Orthorhombic NbPdAu7 from first principles

This crystal was derived from NbPd8 (I4/mmm) by replacing 87.5% of the Pd by Au in an ordered pattern.

How was it computed?
The geometry is from r2SCAN (VASP, 450 eV cutoff) under symmetry constraints. Values from PBEsol (Quantum ESPRESSO) and the machine-learned potential PET-OMAD-S follow a separate relaxation.

Computing times, on virtual CPUs of a shared Intel Xeon server
Method | k-points | One run
r2SCAN (VASP) | 9×9×9 | not given
r2SCAN (GPAW) | 9×9×9 | 10 min on 8 CPUs
PBEsol (Quantum ESPRESSO) | 9×9×9 | not given
PET-OMAD-S | n/a | under 1 s on 1 CPU
PBEsol+DMFT (w2dynamics) | 10×10×10 | not given
One run is the wall time to compute the 9-atom cell from scratch, at fixed geometry with those k-points, plus any analysis of its bands, orbitals and charges, which differs between methods. DMFT's k-points and times are for primitive cells, which can have fewer atoms, and one run covers its bands and all the iterations of its loop.

The density of states is a broadened average over interpolated bands, and can be 20% or more from the value at the Fermi level itself.

Where are the atoms?
data_NbPdAu7
_symmetry_space_group_name_H-M 'Imm2'
_symmetry_Int_Tables_number 44
_cell_length_a 4.015
_cell_length_b 8.798
_cell_length_c 8.821
_cell_angle_alpha 90
_cell_angle_beta 90
_cell_angle_gamma 90
loop_
_atom_site_label
_atom_site_fract_x
_atom_site_fract_y
_atom_site_fract_z
Nb1 0 0 0.9906
Au1 0 0.3385 0.6586
Au2 0 0.3349 0.3349
Pd1 0 0 0.6818
Au3 0 0 0.3319
Au4 0 0.3341 0.0043

What is known of its stability?
At 0 K, PET-OMAD-S finds no imaginary vibration in a supercell of 72 atoms. Its r2SCAN energy of mixing from NbPd8 and NbAu8 in the I4/mmm structure is −8 meV/atom.

What does the calculation predict?
Method | Formation energy (eV/atom) | Volume per atom (Å³) | Bulk modulus (GPa) | Density of states within 0.4 eV of E_F (states/eV per atom)
r2SCAN | −0.023 | 17.31 | n/a | 0.69
PBEsol | −0.033 | 16.75 | n/a | 0.73
PET-OMAD-S | −0.055 | 16.69 | 171 | n/a

It has no band gap in r2SCAN, and the states at the Fermi level are mainly Au d and Nb d. Dynamical mean-field theory (PBEsol+DMFT in w2dynamics; U = 3 eV and J = 0.48 eV on Nb d; U = 5.1 eV and J = 0.7 eV on Pd d) describes the paramagnet at 600 K. Such results depend on U and J. The paramagnet is a Fermi liquid. It has a mass enhancement of 1.2 and no large unscreened d moment.